Relaxed structures: MoB

Biaxial strain was applied to MoB in the (100) plane. Positive strain is tensile. The atoms and the rest of the lattice relaxed, so that the only stress is the imposed one.

MoB (Cmcm), -0.5% biaxial strain in the (100) plane, relaxed in r2SCAN:
{"group": "Cmcm", "cell": {"a": 3.157, "b": 8.453, "c": 3.068}, "sites": [["B", "4c", 0, 0.44, 0.75], ["Mo", "4c", 0, 0.1444, 0.75]]}

MoB (Cmcm), -0.5% biaxial strain in the (100) plane, relaxed in PBEsol:
{"group": "Cmcm", "cell": {"a": 3.144, "b": 8.419, "c": 3.054}, "sites": [["B", "4c", 0, 0.4397, 0.75], ["Mo", "4c", 0, 0.1447, 0.75]]}

MoB (Cmcm), -0.5% biaxial strain in the (100) plane, relaxed in HSE06:
{"group": "Cmcm", "cell": {"a": 3.14, "b": 8.395, "c": 3.059}, "sites": [["B", "4c", 0, 0.4396, 0.75], ["Mo", "4c", 0, 0.1444, 0.75]]}

MoB (Cmcm), +0.5% biaxial strain in the (100) plane, relaxed in r2SCAN:
{"group": "Cmcm", "cell": {"a": 3.135, "b": 8.538, "c": 3.099}, "sites": [["B", "4c", 0, 0.4404, 0.75], ["Mo", "4c", 0, 0.1443, 0.75]]}

MoB (Cmcm), +0.5% biaxial strain in the (100) plane, relaxed in PBEsol:
{"group": "Cmcm", "cell": {"a": 3.119, "b": 8.503, "c": 3.085}, "sites": [["B", "4c", 0, 0.4401, 0.75], ["Mo", "4c", 0, 0.1446, 0.75]]}

MoB (Cmcm), +0.5% biaxial strain in the (100) plane, relaxed in HSE06:
{"group": "Cmcm", "cell": {"a": 3.119, "b": 8.479, "c": 3.09}, "sites": [["B", "4c", 0, 0.4398, 0.75], ["Mo", "4c", 0, 0.1443, 0.75]]}

MoB (Cmcm), +1% biaxial strain in the (100) plane, relaxed in r2SCAN:
{"group": "Cmcm", "cell": {"a": 3.124, "b": 8.58, "c": 3.114}, "sites": [["B", "4c", 0, 0.4405, 0.75], ["Mo", "4c", 0, 0.1443, 0.75]]}

MoB (Cmcm), +1% biaxial strain in the (100) plane, relaxed in PBEsol:
{"group": "Cmcm", "cell": {"a": 3.108, "b": 8.546, "c": 3.1}, "sites": [["B", "4c", 0, 0.4403, 0.75], ["Mo", "4c", 0, 0.1445, 0.75]]}

MoB (Cmcm), +1% biaxial strain in the (100) plane, relaxed in HSE06:
{"group": "Cmcm", "cell": {"a": 3.109, "b": 8.521, "c": 3.105}, "sites": [["B", "4c", 0, 0.44, 0.75], ["Mo", "4c", 0, 0.1442, 0.75]]}

MoB (Cmcm), +1% biaxial strain in the (100) plane, other dimensions held, relaxed in r2SCAN:
{"group": "Cmcm", "cell": {"a": 3.146, "b": 8.58, "c": 3.114}, "sites": [["B", "4c", 0, 0.4405, 0.75], ["Mo", "4c", 0, 0.1441, 0.75]]}

MoB (Cmcm), +1% biaxial strain in the (100) plane, other dimensions held, relaxed in PBEsol:
{"group": "Cmcm", "cell": {"a": 3.131, "b": 8.546, "c": 3.1}, "sites": [["B", "4c", 0, 0.4402, 0.75], ["Mo", "4c", 0, 0.1444, 0.75]]}

MoB (Cmcm), +1% biaxial strain in the (100) plane, other dimensions held, relaxed in HSE06:
{"group": "Cmcm", "cell": {"a": 3.129, "b": 8.521, "c": 3.105}, "sites": [["B", "4c", 0, 0.44, 0.75], ["Mo", "4c", 0, 0.1441, 0.75]]}
